Relaxed structures: TaWMoP3

In TaWMoP3, every P atom was replaced by N or As. Each began in the structure of TaWMoP3, and the atoms and the lattice relaxed within its symmetry.

TaWMoP3 (P-6m2), relaxed in PBEsol:
{"group": "P-6m2", "cell": {"a": 3.231, "c": 19.369}, "sites": [["Mo", "2g", 0, 0, 0.1633], ["P", "2h", "1/3", "2/3", 0.0818], ["P", "2h", "1/3", "2/3", 0.2452], ["P", "2h", "1/3", "2/3", 0.4177], ["Ta", "2g", 0, 0, 0.3314], ["W", "1a", 0, 0, 0], ["W", "1b", 0, 0, 0.5]]}

TaWMoAs3 (P-6m2), held on the lattice of TaWMoP3, relaxed in PBEsol:
{"group": "P-6m2", "cell": {"a": 3.231, "c": 19.369}, "sites": [["As", "2h", "1/3", "2/3", 0.0824], ["As", "2h", "1/3", "2/3", 0.2458], ["As", "2h", "1/3", "2/3", 0.4171], ["Mo", "2g", 0, 0, 0.164], ["Ta", "2g", 0, 0, 0.3315], ["W", "1a", 0, 0, 0], ["W", "1b", 0, 0, 0.5]]}
